Zn4Bi2O (I4/mmm)

This crystal was modelled from Ca4Bi2O (I4/mmm) by replacing Ca by Zn.

We optimised the atoms and lattice with plane-wave r2SCAN in VASP, keeping the symmetry. For comparison we relaxed it with PBEsol (VASP) and the machine-learned potential MACE-MPA-0.

Computing times, on virtual CPUs of a shared Intel Xeon server
Method | k-points | One run
r2SCAN (VASP) | 8×8×8 | 4.2 min on 4 CPUs
PBEsol (VASP) | 8×8×8 | 3 min on 1 CPU
HSE06 (VASP) | 4×4×4 | 8.6 min on 16 CPUs
MACE-MPA-0 | n/a | under 1 s on 1 CPU
One run is the wall time to compute the 7-atom cell from scratch, at fixed geometry with those k-points, plus any analysis of its bands, orbitals and charges, which differs between methods.

A machine-learned potential finds that this structure, once disturbed, distorts and gains at least 129 meV per atom. The density of states is a broadened average over interpolated bands, and can be 20% or more from the value at the Fermi level itself.

The crystal is tetragonal (I4/mmm). Its primitive cell in fractional coordinates:
a, b, c = 4.581, 4.581, 7.334 Å; α, β, γ = 108.2°, 71.8°, 90°
O 0 0 0
Zn 0.5 0 0
Zn 0 0.5 0
Zn 0.1507 0.8493 0.6986
Zn 0.8493 0.1507 0.3014
Bi 0.3561 0.6439 0.2877
Bi 0.6439 0.3561 0.7123

Property | r2SCAN | PBEsol | MACE-MPA-0
Formation energy (eV/atom) | −0.121 | −0.099 | −0.219
Volume per atom (Å³) | 19.72 | 19.15 | 19.50
Density of states at E_F (states/eV per atom) | 0.27 | 0.32 | n/a

It has no band gap in r2SCAN, and the states at the Fermi level are mainly Bi p and Zn s.

At 0 K, MACE-MPA-0 finds it unstable, with imaginary vibration at the zone centre (down to 53i cm⁻¹).